Crystal record: Fe2Co5Pd3 (P3m1)

The starting structure is that of Co (P6_3/mmc), with 1/5 of the Co replaced by Fe and 3/10 of the Co replaced by Pd in one ordered arrangement.

We optimised the atoms and lattice with plane-wave PBEsol in VASP, keeping the symmetry. We then ran all-electron LDA (FLEUR) on the result. For comparison we relaxed it with the machine-learned potential SevenNet-0.

Computing times, on virtual CPUs of a shared server
Method | k-points | One run
PBEsol (VASP) | 15×15×2 | not given
LDA (FLEUR) | 15×15×2 | 26 min on 8 CPUs
SevenNet-0 | n/a | under 1 s on 1 CPU
One run is the wall time to compute the 10-atom cell from scratch, at fixed geometry with those k-points, plus any analysis of its bands, orbitals and charges, which differs between methods.

The density of states is a broadened average over interpolated bands, and can be 20% or more from the value at the Fermi level itself. The spins were started parallel, and another order may lie lower.

Trigonal, P3m1 (No. 156), with a = 2.587 Å, c = 20.711 Å
Fe 1b (1/3, 2/3, 0.1612), 1a (0, 0, 0.4440)
Co 1a (0, 0, 0.0675), 1a (0, 0, 0.2564), 1b (1/3, 2/3, 0.3485), 1b (1/3, 2/3, 0.5412), 1a (0, 0, 0.6321)
Pd 1b (1/3, 2/3, 0.7343), 1a (0, 0, 0.8497), 1b (1/3, 2/3, 0.9652)

Method | Formation energy (eV/atom) | Spin moment per atom (μB) | Volume per atom (Å³) | Density of states at E_F (states/eV per atom)
PBEsol | 0.116 | 1.42 | 12.00 | 1.18
SevenNet-0 | 0.131 | n/a | 12.85 | n/a
LDA | n/a | 1.34 | n/a | 1.36

It has no band gap in PBEsol, and the states at the Fermi level are mainly Co d, Fe d and Pd d. Local-orbital PBE in the program CP2K has no result, as it didn't converge within the allowed steps.

At 0 K, SevenNet-0 finds it unstable, with imaginary vibration at the zone centre (down to 39i cm⁻¹). In PBEsol it is unstable against its elements.